Monoclinic Sn2Pb2Si4C5Ge3 from first principles

This crystal was modelled from Sn4Si4C5Ge3 (Pm; itself made from SiC by substitution) by replacing 50% of the Sn by Pb in an ordered pattern.

Method
Structure relaxed by r2SCAN in our DFT code. Relaxed separately: the machine-learned potential MACE-MPA-0.

Computing times, on virtual CPUs of a shared Intel Xeon (Granite Rapids) server
Method | k-points | One run
r2SCAN (our DFT code) | 5×9×3 | 3.5 min on 2 CPUs
r2SCAN (VASP) | 5×9×3 | not given
r2SCAN+SOC (our DFT code) | 5×9×3 | 13 min on 4 CPUs
MACE-MPA-0 | n/a | under 1 s on 1 CPU
One run is the wall time to compute the 16-atom cell from scratch, at fixed geometry with those k-points, plus any analysis of its bands, orbitals and charges, which differs between methods.

The formation energy's elemental references include diamond-cubic C. The density of states is a broadened average over interpolated bands, and can be 20% or more from the value at the Fermi level itself.

Properties
Method | Formation energy (eV/atom) | Volume per atom (Å³) | Bulk modulus (GPa) | Density of states within 0.4 eV of E_F (states/eV per atom)
r2SCAN | 0.557 | 17.67 | n/a | 0.18
MACE-MPA-0 | 0.523 | 17.73 | 80 | n/a

It has no band gap in r2SCAN.

Stability
At 0 K, MACE-MPA-0 finds no imaginary vibration in a supercell of 32 atoms. In r2SCAN it is unstable against its elements.

Structure
The crystal is monoclinic (Pm). Its primitive cell in extended XYZ format, in Å:
16
Lattice="0 0.025 6.5308 3.5081 0 0 0 12.3411 0.0717" pbc="T T T"
C 1.754 5.354 2.498
C 1.754 11.262 2.326
C 0 8.801 1.405
C 0 5.301 5.073
C 0 11.459 5.534
Si 1.754 3.521 2.25
Si 1.754 9.378 2.153
Si 0 3.438 5.326
Si 1.754 5.836 4.296
Ge 0 2.63 0.988
Ge 1.754 2.351 4.255
Ge 1.754 8.213 4.248
Pb 0 6.267 1.17
Pb 0 12.241 1.196
Sn 0 9.318 5.811
Sn 1.754 12.072 4.399